Relaxed structures: Cs2NaLaBr2Cl4

The Na and La atoms of Cs2NaLaBr2Cl4 were arranged in different patterns on the sites that they share. All patterns used one cell of 20 atoms with 4 of these sites, and the atoms and the lattice relaxed.

Cs2NaLaBr2Cl4 (I4/mmm), relaxed in LDA (CP2K):
{"group": "I4/mmm", "cell": {"a": 7.56, "c": 11.291}, "sites": [["Br", "4e", 0, 0, 0.2547], ["Cl", "8h", 0.2466, 0.2466, 0.5], ["Cs", "4d", 0, 0.5, 0.25], ["La", "2a", 0, 0, 0], ["Na", "2b", 0, 0, 0.5]]}

Cs2NaLaBr2Cl4 (P4/mmm), P4/mmm order with 33% unlike pairs, relaxed in PBEsol (GPAW):
{"group": "P4/mmm", "cell": {"a": 5.501, "c": 11.875}, "sites": [["Br", "2g", 0, 0, 0.2411], ["Cl", "2e", 0, 0.5, 0.5], ["Cl", "2f", 0, 0.5, 0], ["Cs", "2h", 0.5, 0.5, 0.3226], ["La", "1a", 0, 0, 0], ["Na", "1b", 0, 0, 0.5]]}

Cs2NaLaBr2Cl4 (P4/mmm), P4/mmm order with 33% unlike pairs, relaxed in LDA (CP2K):
{"group": "P4/mmm", "cell": {"a": 5.429, "c": 11.576}, "sites": [["Br", "2g", 0, 0, 0.2455], ["Cl", "2e", 0, 0.5, 0.5], ["Cl", "2f", 0, 0.5, 0], ["Cs", "2h", 0.5, 0.5, 0.3202], ["La", "1a", 0, 0, 0], ["Na", "1b", 0, 0, 0.5]]}
